Computed properties of SnGeSe4 (P1)

SnGeSe4 was modelled from GeSe2 (Fdd2) by replacing 50% of the Ge by Sn in an ordered pattern.

How was it computed?
We optimised the atoms and lattice with plane-wave PBEsol in GPAW. We then ran the hybrid HSE06 (VASP) on the result.

Computing times, on virtual CPUs of a shared Intel Xeon server
Method | k-points | One run
PBEsol (GPAW) | 3×3×3 | 4.6 min on 8 CPUs
r2SCAN (VASP) | 3×3×3 | not given
HLE17 (VASP) | 3×3×3 | not given
r2SCAN0 (VASP) | 2×2×2 | not given
HSE06 (VASP) | 2×2×2 | not given
One run is the wall time to compute the 18-atom cell from scratch, at fixed geometry with those k-points, plus any analysis of its bands, orbitals and charges, which differs between methods.

Where are the atoms?
The crystal is triclinic (P1). Its primitive cell in POSCAR format:
SnGeSe4
1.0
6.4678 -0.1232 3.4563
6.6782 -0.0319 -3.74
-0.2653 11.9384 3.4735
Ge Sn Se
3 3 12
Direct
0.9694 0.0247 0.0036
0.2358 0.2515 0.4951
0.3045 0.9451 0.217
0.2367 0.0224 0.7313
0.7533 0.0026 0.2836
0.2163 0.5401 0.7716
0.8639 0.2431 0.8732
0.673 0.2637 0.1608
0.1351 0.307 0.3206
0.9875 0.598 0.6213
0.4957 0.637 0.7438
0.1667 0.7531 0.279
0.6837 0.7141 0.2202
0.4879 0.1479 0.77
0.1616 0.9995 0.5355
0.6047 0.1539 0.4936
0.3316 0.9237 0.0235
0.9315 0.7338 0.9563

What does the calculation predict?
Method | Band gap (eV) | Formation energy (eV/atom) | Volume per atom (Å³)
PBEsol | 1.30 | −0.243 | 31.46
HSE06 | 2.27 | n/a | n/a

In PBEsol the gap is nearly direct; the valence edge is mainly Se p; the conduction edge is mainly Se p and Sn s. r2SCAN0 typically makes a semiconductor's gap 0.7 eV too wide. The hybrid r2SCAN0 in the program VASP disagrees on the band gap, giving 3.14 eV.

What is known of its stability?
At 0 K, the machine-learned potential PET-OMat-S+D3(BJ) finds a vibration that is very soft or unstable.